Rb2KHoF6 (I4/m)

This crystal was derived from Rb2NaHoF6 (I4/m) by replacing Na by K.

How was it computed?
Structure relaxed by PBEsol in the program VASP. Also run on that structure: the hybrid HSE06 (VASP) and the hybrid CAM-B3LYP (VASP). Relaxed separately: the machine-learned potential SevenNet-l3i5.

Computing times, on virtual CPUs of a shared Intel Xeon server
Method | k-points | One run
PBEsol (VASP) | 5×5×5 | 3.6 min on 16 CPUs
CAM-B3LYP (VASP) | 3×3×3 | 11 min on 16 CPUs
HSE06 (VASP) | 3×3×3 | 11 min on 16 CPUs
SevenNet-l3i5 | n/a | under 1 s on 1 CPU
One run is the wall time to compute the 10-atom cell from scratch, at fixed geometry with those k-points, plus any analysis of its bands, orbitals and charges, which differs between methods.

A machine-learned potential finds that this structure, once disturbed, distorts and gains at least 7 meV per atom. PBEsol: Without U the 4f levels lie too near the Fermi level. HSE06: An open 4f shell can settle in one of several states. CAM-B3LYP: An open 4f shell can settle in one of several states. CAM-B3LYP is a long-range-corrected hybrid that was made for molecules, and leaves out a solid's screening. CAM-B3LYP typically makes a semiconductor's gap 2.5 eV too wide. The spins were started parallel, and another order may lie lower.

Where are the atoms?
The crystal is tetragonal, I4/m (No. 87), with a = 6.433 Å, c = 9.417 Å. Its sites are F 4e (0, 0, 0.270), 8h (0.200, 0.347, 0); K 2a (0, 0, 0); Rb 4d (0, 1/2, 1/4); Ho 2b (0, 0, 1/2). K has 6 F at 2.54 to 2.58 Å; Rb has 8 F at 2.86 to 3.22 Å; Ho has 6 F at 2.17 Å.

What does the calculation predict?
Property | PBEsol | HSE06 | SevenNet-l3i5 | CAM-B3LYP
Band gap (eV) | 0.93 | 7.21 | n/a | 10.29
Formation energy (eV/atom) | −3.274 | n/a | −3.392 | n/a
Spin moment per atom (μB) | 0.40 | 0.40 | n/a | 0.40
Volume per atom (Å³) | 19.49 | n/a | 20.56 | n/a

In PBEsol the valence edge is mainly Ho f; the conduction edge is mainly Ho f. The Bethe-Salpeter method HSE06+BSE in the program VASP has no result, as its attraction between an electron and a hole came out nearly as large as the gap, or larger.

What is known of its stability?
At 0 K, SevenNet-l3i5 finds it unstable, with imaginary vibration at the zone centre (down to 49i cm⁻¹).